TeAsBr (C2/m)

TeAsBr was built from TeAsI (C2/m) by replacing I by Br.

Method
The geometry is from HSE06+D3 (VASP, 370 eV cutoff) under symmetry constraints. Single-point runs followed with LAK (VASP). Values from r2SCAN+D3(BJ) (VASP) and the machine-learned potential PET-OMat-S+D3(BJ) follow a separate relaxation.

Computing times, on virtual CPUs of a shared Intel Xeon server
Method | k-points | One run
HSE06+D3 (VASP) | 4×4×4 | 4.4 min on 8 CPUs
r2SCAN+D3(BJ) (VASP) | 7×7×7 | 4.8 min on 1 CPU
LAK (VASP) | 7×7×7 | 5.2 min on 1 CPU
MGGAC (VASP) | 7×7×7 | 4.4 min on 1 CPU
B1WC (VASP) | 4×4×4 | 87 s on 12 CPUs
G0W0@PBE (VASP) | 4×4×4 | 69 min on 16 CPUs
evGW0@r2SCAN (VASP) | 3×3×3 | 12 min on 16 CPUs
PET-OMat-S+D3(BJ) | n/a | under 1 s on 1 CPU
One run is the wall time to compute the 6-atom cell from scratch, at fixed geometry with those k-points, plus any analysis of its bands, orbitals and charges, which differs between methods. Semilocal runs correct the energies, forces and stresses of HSE06+D3 (VASP) for a coarse k-mesh, and a single run's time leaves them out.

Spin-orbit coupling is left out of the properties listed below, though the crystal holds Te. The formation energy's elemental references include the Br2 molecule. HSE06+D3 (VASP): In tests on layered crystals, this functional mostly had a layer's own lattice within 1%, but put the layers 2 to 3% too far apart. The HSE06+D3 k-mesh is coarse, which can put its gap about 0.05 eV off.

Structure
data_TeAsBr
_symmetry_space_group_name_H-M 'C2/m'
_symmetry_Int_Tables_number 12
_cell_length_a 13.248
_cell_length_b 3.927
_cell_length_c 8.72
_cell_angle_alpha 90
_cell_angle_beta 130.29
_cell_angle_gamma 90
loop_
_atom_site_label
_atom_site_fract_x
_atom_site_fract_y
_atom_site_fract_z
As1 0.1221 0 0.4907
Te1 0.1941 0 0.271
Br1 0.429 0 0.2102

Te has 3 As at 2.63 to 2.75 Å.

Properties
Property | HSE06+D3 | r2SCAN+D3(BJ) | PET-OMat-S+D3(BJ) | LAK
Band gap (eV) | 0.80 | 0.46 | n/a | 0.53
Formation energy (eV/atom) | n/a | −0.322 | −0.340 | n/a
Volume per atom (Å³) | 28.84 | 28.59 | 28.06 | n/a
Harmonic-mean electron mass (m_e) | 0.260 | 0.248 | n/a | 0.270
Harmonic-mean hole mass (m_e) | 0.67 | 0.64 | n/a | 0.70

In HSE06+D3 the gap is indirect; the valence edge is mainly Te p and As p. The self-consistent evGW0@r2SCAN in the program VASP gives a band gap of 1.05 eV.

Stability
At 0 K, PET-OMat-S+D3(BJ) finds almost no stiffness against one strain.